Relaxed structures: WTiSe4

One point defect at a time was put into WTiSe4: Se vacancy (next to 3 W); Se vacancy (next to 3 Ti). The perfect cell has 24 atoms. Its lattice was held, and the atoms relaxed.

A neutral Se vacancy (next to 3 W) in WTiSe4 (P-6m2), 24-atom cell, relaxed in rev-vdW-DF2 (Quantum ESPRESSO):
{"group": "P3m1", "cell": {"a": 6.761, "c": 12.904}, "sites": [["Se", "1a", 0, 0, 0.3692], ["Se", "1c", "2/3", "1/3", 0.1268], ["Se", "1c", "2/3", "1/3", 0.8725], ["Se", "3d", 0.0065, 0.5032, 0.3738], ["Se", "3d", 0.1665, 0.3329, 0.1264], ["Se", "3d", 0.1668, 0.3337, 0.8722], ["Se", "3d", 0.5007, 0.0015, 0.6277], ["Ti", "1a", 0, 0, 0.998], ["Ti", "3d", 0.0001, 0.5, 0.9999], ["W", "1c", "2/3", "1/3", 0.5001], ["W", "3d", 0.1602, 0.3204, 0.5005]]}

A neutral Se vacancy (next to 3 Ti) in WTiSe4 (P-6m2), 24-atom cell, relaxed in rev-vdW-DF2 (Quantum ESPRESSO):
{"group": "P3m1", "cell": {"a": 6.761, "c": 12.904}, "sites": [["Se", "1a", 0, 0, 0.9282], ["Se", "1b", "1/3", "2/3", 0.3701], ["Se", "1b", "1/3", "2/3", 0.6259], ["Se", "3d", 0.0026, 0.5013, 0.1287], ["Se", "3d", 0.0059, 0.5029, 0.8645], ["Se", "3d", 0.3329, 0.1664, 0.6264], ["Se", "3d", 0.333, 0.1665, 0.3699], ["Ti", "1b", "1/3", "2/3", 0.9997], ["Ti", "3d", 0.3852, 0.1926, 0.9948], ["W", "1a", 0, 0, 0.4981], ["W", "3d", 0.5002, 0.0003, 0.4981]]}
